Crystal record: Ni8In3Bi (P-6m2)

The starting structure is that of Ni2In (P6_3/mmc), with 1/4 of the In replaced by Bi in one ordered arrangement.

Structure relaxed by PBE in the program VASP. Relaxed separately: the machine-learned potential SevenNet-0.

Computing times, on virtual CPUs of a shared server
Method | k-points | One run
PBE (VASP) | 8×8×3 | 2.4 min on 2 CPUs
r2SCAN (VASP) | 8×8×3 | 5.5 min on 6 CPUs
SevenNet-0 | n/a | under 1 s on 1 CPU
One run is the wall time to compute the 12-atom cell from scratch, at fixed geometry with those k-points, plus any analysis of its bands, orbitals and charges, which differs between methods.

A machine-learned potential finds that this structure, once disturbed, distorts and gains at least 21 meV per atom. The density of states is a broadened average over interpolated bands, and can be 20% or more from the value at the Fermi level itself. The properties listed below are for a state with no moment on Ni.

The crystal is hexagonal (P-6m2). Its primitive cell in POSCAR format:
Ni8In3Bi
1.0
4.35 0 0
-2.175 3.7672 0
0 0 10.6267
Ni In Bi
8 3 1
Direct
0 0 0.1324
0 0 0.8676
0.6667 0.3333 0.2517
0.3333 0.6667 0
0 0 0.6227
0 0 0.3773
0.6667 0.3333 0.7483
0.3333 0.6667 0.5
0.3333 0.6667 0.2551
0.6667 0.3333 0.5
0.3333 0.6667 0.7449
0.6667 0.3333 0

At 0 K, SevenNet-0 finds it unstable, with imaginary vibration at the zone centre (down to 42i cm⁻¹). In PBE it is unstable against its elements.

Formation energy (eV/atom): PBE gives 0.025, SevenNet-0 gives 0.011
Volume per atom (Å³): PBE gives 14.51, SevenNet-0 gives 14.46
Density of states within 0.4 eV of E_F (states/eV per atom): PBE gives 0.75

It has no band gap in PBE, and the states at the Fermi level are mainly Ni d.